Zn2GeSn3O6 (Cm)

This crystal was derived from Mg2CdSn3O6 (Cm; itself made from SnO by substitution) by replacing Cd by Ge, then replacing Mg by Zn.

How was it computed?
The geometry is from HSE06 (VASP, 520 eV cutoff) under symmetry constraints. Single-point runs followed with AM05+U (VASP; U = 7 eV on Cu d, U = 5 eV on Zn d). Values from r2SCAN (VASP) follow a separate relaxation.

Computing times, on virtual CPUs of a shared Intel Xeon server
Method | k-points | One run
HSE06 (VASP) | 3×3×3 | 15 min on 16 CPUs
r2SCAN (VASP) | 5×5×6 | 4.4 min on 16 CPUs
AM05+U (VASP) | 5×5×6 | 6.2 min on 1 CPU
r2SCAN+D3(BJ) (VASP) | 5×5×6 | 22 min on 4 CPUs
One run is the wall time to compute the 12-atom cell from scratch, at fixed geometry with those k-points, plus any analysis of its bands, orbitals and charges, which differs between methods. Semilocal runs correct the energies, forces and stresses of HSE06 (VASP) for a coarse k-mesh, and a single run's time leaves them out.

A machine-learned potential finds that this structure, once disturbed, distorts and gains at least 32 meV per atom. The HSE06 k-mesh is coarse, which can put its gap about 0.05 eV off.

What does the calculation predict?
Property | Method and value
Band gap (eV) | HSE06 gives 1.66, r2SCAN gives 1.20, AM05+U gives 0.94
Formation energy (eV/atom) | HSE06 gives −1.212, r2SCAN gives −1.322
Volume per atom (Å³) | HSE06 gives 16.56, r2SCAN gives 16.35
Harmonic-mean electron mass (m_e) | r2SCAN gives 0.503, AM05+U gives 0.599
Harmonic-mean hole mass (m_e) | r2SCAN gives 1.58, AM05+U gives 1.74

In HSE06 the gap is indirect. TASK in the program GPAW has no result, as it didn't converge within the allowed steps. The hybrid M05 in the program VASP has no result, as it failed a test of convergence.

Where are the atoms?
The crystal is monoclinic, Cm (No. 8), with a = 15.197 Å, b = 5.323 Å, c = 5.118 Å, β = 106.3°. Its sites are O 4b (0.2537, 0.252, 0.013), 4b (0.0706, 0.246, 0.720), 4b (0.4248, 0.255, 0.282); Zn 2a (0.4641, 0, 0.619), 2a (0.1405, 0, 0.019); Ge 2a (0.8213, 0, 0.307); Sn 2a (0.3583, 0, 0.969), 2a (0.6769, 0, 0.674), 2a (0.0409, 0, 0.382).